Relaxed structures: SrSnO2S

In SrSnO2S at 3 GPa, every Sr atom was replaced by Ca, Ba or Pb. Each began in the structure of SrSnO2S, and the atoms and the lattice relaxed at 3 GPa within its symmetry.

SrSnO2S (P4/mmm), at 3 GPa, relaxed in PBEsol (GPAW):
{"group": "P4/mmm", "cell": {"a": 4.074, "c": 4.957}, "sites": [["O", "2e", 0, 0.5, 0.5], ["S", "1c", 0.5, 0.5, 0], ["Sn", "1d", 0.5, 0.5, 0.5], ["Sr", "1a", 0, 0, 0]]}

CaSnO2S (P4/mmm), at 3 GPa, relaxed in PBEsol (GPAW):
{"group": "P4/mmm", "cell": {"a": 3.989, "c": 5.008}, "sites": [["Ca", "1a", 0, 0, 0], ["O", "2e", 0, 0.5, 0.5], ["S", "1c", 0.5, 0.5, 0], ["Sn", "1d", 0.5, 0.5, 0.5]]}

BaSnO2S (P4/mmm), at 3 GPa, relaxed in PBEsol (GPAW):
{"group": "P4/mmm", "cell": {"a": 4.192, "c": 4.903}, "sites": [["Ba", "1a", 0, 0, 0], ["O", "2e", 0, 0.5, 0.5], ["S", "1c", 0.5, 0.5, 0], ["Sn", "1d", 0.5, 0.5, 0.5]]}

PbSnO2S (P4/mmm), at 3 GPa, relaxed in PBEsol (GPAW):
{"group": "P4/mmm", "cell": {"a": 4.048, "c": 4.985}, "sites": [["O", "2e", 0, 0.5, 0.5], ["Pb", "1a", 0, 0, 0], ["S", "1c", 0.5, 0.5, 0], ["Sn", "1d", 0.5, 0.5, 0.5]]}
